Relaxed structures: GdVO4

In GdVO4, one O atom in 24 was replaced by H, As or Br. All runs used one cell of 36 atoms, in which the atoms and the lattice relaxed.

H substituting for O in GdVO4 (I41/amd), 1 in 24, spin-polarized, relaxed in PBEsol:
36
Lattice="0 7.1866 -0.0423 7.1619 0 0 -3.5809 3.6492 -9.4909" pbc="T T T"
V 0 7.306 -9.469
O -1.304 3.638 -9.031
O 1.304 3.638 -9.031
O -1.318 7.173 -8.37
O 1.318 7.173 -8.37
V 0 3.623 -7.916
Gd 3.581 7.257 -7.925
O 3.581 9.534 -7.498
O 3.581 4.978 -7.446
O 0 9.477 -6.891
O 0 4.916 -6.809
V 3.581 3.658 -6.37
Gd 0 7.193 -6.351
O 2.272 7.291 -5.832
O 4.89 7.291 -5.832
O 2.268 3.639 -5.265
O 4.894 3.639 -5.265
Gd 0 3.594 -4.759
V 3.581 7.284 -4.744
O 0 5.876 -4.276
O 0 8.512 -4.299
O 3.581 5.924 -3.697
O 3.581 1.364 -3.522
Gd 3.581 3.661 -3.273
V 0 7.201 -3.202
O 1.324 3.574 -2.697
O 5.838 3.574 -2.697
O 1.318 7.202 -2.108
O 5.844 7.202 -2.108
V 0 3.584 -1.607
Gd 3.581 7.107 -1.616
O 3.581 4.855 -1.206
H 3.581 2.318 -1.04
O 0 2.28 -0.505
O 0 4.909 -0.53
Gd 0 0.008 -0.018

H substituting for O in GdVO4 (I41/amd), 1 in 24, spin-polarized, relaxed in r2SCAN:
36
Lattice="0 7.221 -0.0435 7.1867 0 0 -3.5933 3.6678 -9.5702" pbc="T T T"
V 0 7.367 -9.555
O -1.305 3.657 -9.095
O 1.305 3.657 -9.095
O -1.322 7.215 -8.416
O 1.322 7.215 -8.416
V 0 3.643 -7.981
Gd 3.593 7.281 -7.991
O 3.593 4.987 -7.495
O 3.593 9.582 -7.549
O 0 9.539 -6.955
O 0 4.931 -6.872
V 3.593 3.669 -6.42
Gd 0 7.228 -6.43
O 2.284 7.328 -5.861
O 4.903 7.328 -5.861
O 2.281 3.653 -5.319
O 4.906 3.653 -5.319
Gd 0 3.609 -4.799
V 3.593 7.319 -4.783
O 0 5.905 -4.302
O 0 8.546 -4.325
O 3.593 5.957 -3.742
O 3.593 1.369 -3.568
Gd 3.593 3.681 -3.287
V 0 7.233 -3.236
O 1.32 3.587 -2.715
O 5.867 3.587 -2.715
O 1.316 7.233 -2.139
O 5.871 7.233 -2.139
V 0 3.596 -1.622
Gd 3.593 7.147 -1.634
O 3.593 4.89 -1.239
H 3.593 2.354 -1.054
O 0 2.289 -0.526
O 0 4.923 -0.549
Gd 0 7.223 -0.064

As substituting for O in GdVO4 (I41/amd), 1 in 24, spin-polarized, relaxed in PBEsol:
36
Lattice="0 7.3646 0.023 7.1835 0 0 -3.5917 3.6519 -9.5059" pbc="T T T"
V 0 7.808 -9.303
O -1.341 10.786 -8.964
O 1.341 10.786 -8.964
O -1.351 7.738 -8.275
O 1.351 7.738 -8.275
V 0 3.665 -7.935
Gd 3.592 7.365 -7.915
O 3.592 4.99 -7.461
O 3.592 9.694 -7.415
O 0 5.02 -6.839
O 0 9.772 -6.736
V 3.592 3.663 -6.373
Gd 0 7.394 -6.27
O 2.277 7.337 -5.868
O 4.907 7.337 -5.868
O 2.282 3.647 -5.264
O 4.901 3.647 -5.264
Gd 0 3.695 -4.778
V 3.592 7.331 -4.788
O 0 6.031 -4.25
O 0 8.681 -4.24
O 3.592 5.94 -3.789
O 3.592 8.617 -3.659
Gd 3.592 3.616 -3.235
V 0 7.352 -3.161
O 1.314 3.636 -2.688
O 5.869 3.636 -2.688
O 1.314 7.346 -2.064
O 5.869 7.346 -2.064
Gd 3.592 7.059 -1.748
V 0 3.653 -1.588
O 3.592 4.978 -1.331
As 3.592 2.095 -0.571
O 0 2.346 -0.467
O 0 4.997 -0.527
Gd 0 7.33 0.013

As substituting for O in GdVO4 (I41/amd), 1 in 24, spin-polarized, relaxed in r2SCAN:
36
Lattice="0 7.4082 0.0229 7.2097 0 0 -3.6049 3.6738 -9.5782" pbc="T T T"
V 0 7.852 -9.373
O -1.34 10.841 -9.016
O 1.34 10.841 -9.016
O -1.35 7.786 -8.347
O 1.35 7.786 -8.347
V 0 3.674 -7.988
Gd 3.605 7.408 -7.976
O 3.605 5.01 -7.513
O 3.605 9.756 -7.456
O 0 5.039 -6.905
O 0 9.829 -6.785
V 3.605 3.685 -6.421
Gd 0 7.436 -6.318
O 2.29 7.374 -5.908
O 4.92 7.374 -5.908
O 2.296 3.675 -5.31
O 4.914 3.675 -5.31
Gd 0 3.716 -4.814
V 3.605 7.371 -4.827
O 0 6.072 -4.277
O 0 8.723 -4.26
O 3.605 5.987 -3.816
O 3.605 8.665 -3.713
Gd 3.605 3.65 -3.26
V 0 7.391 -3.185
O 1.313 3.666 -2.704
O 5.897 3.666 -2.704
O 1.313 7.382 -2.087
O 5.896 7.382 -2.087
Gd 3.605 7.106 -1.759
V 0 3.678 -1.601
O 3.605 5.021 -1.317
As 3.605 2.128 -0.605
O 0 2.368 -0.483
O 0 5.02 -0.537
Gd 0 7.371 0.017

Br substituting for O in GdVO4 (I41/amd), 1 in 24, spin-polarized, relaxed in PBEsol:
36
Lattice="0 7.3409 -0.0248 7.156 0 0 -3.578 3.7031 -9.5668" pbc="T T T"
V 0 8.072 -9.321
O -1.31 10.756 -9.098
O 1.31 10.756 -9.098
O -1.331 7.693 -8.276
O 1.331 7.693 -8.276
V 0 3.646 -7.976
Gd 3.578 7.389 -7.981
O 3.578 5.021 -7.549
O 3.578 9.717 -7.52
O 0 5.031 -6.962
O 0 9.741 -6.833
V 3.578 3.71 -6.446
Gd 0 7.351 -6.355
O 2.269 7.352 -5.897
O 4.887 7.352 -5.897
O 2.268 3.696 -5.329
O 4.888 3.696 -5.329
Gd 0 3.678 -4.794
V 3.578 7.356 -4.821
O 0 6.001 -4.312
O 0 8.66 -4.3
O 3.578 5.973 -3.802
O 3.578 8.646 -3.688
Gd 3.578 3.673 -3.328
V 0 7.327 -3.227
O 1.31 3.637 -2.738
O 5.846 3.637 -2.738
O 1.308 7.316 -2.122
O 5.848 7.316 -2.122
Gd 3.578 7.098 -1.758
V 0 3.64 -1.624
O 3.578 4.99 -1.378
Br 3.578 2.246 -0.721
O 0 4.977 -0.554
O 0 2.332 -0.512
Gd 0 7.307 -0.055

Br substituting for O in GdVO4 (I41/amd), 1 in 24, spin-polarized, relaxed in r2SCAN:
36
Lattice="0 7.3824 -0.0206 7.1812 0 0 -3.5906 3.7183 -9.6443" pbc="T T T"
V 0 8.112 -9.398
O -1.311 10.809 -9.153
O 1.311 10.809 -9.153
O -1.333 7.734 -8.339
O 1.333 7.734 -8.339
V 0 3.663 -8.036
Gd 3.591 7.424 -8.043
O 3.591 5.036 -7.6
O 3.591 9.773 -7.561
O 0 5.05 -7.027
O 0 9.805 -6.885
V 3.591 3.726 -6.495
Gd 0 7.393 -6.412
O 2.282 7.387 -5.931
O 4.899 7.387 -5.931
O 2.281 3.716 -5.378
O 4.9 3.716 -5.378
V 3.591 7.393 -4.858
Gd 0 3.699 -4.833
O 0 6.039 -4.336
O 0 8.701 -4.32
O 3.591 6.011 -3.835
O 3.591 8.688 -3.733
Gd 3.591 3.695 -3.351
V 0 7.365 -3.253
O 1.309 3.659 -2.752
O 5.872 3.659 -2.752
O 1.308 7.352 -2.145
O 5.874 7.352 -2.145
Gd 3.591 7.136 -1.779
V 0 3.66 -1.636
O 3.591 5.022 -1.377
Br 3.591 2.253 -0.729
O 0 4.997 -0.567
O 0 2.35 -0.528
Gd 0 7.345 -0.051
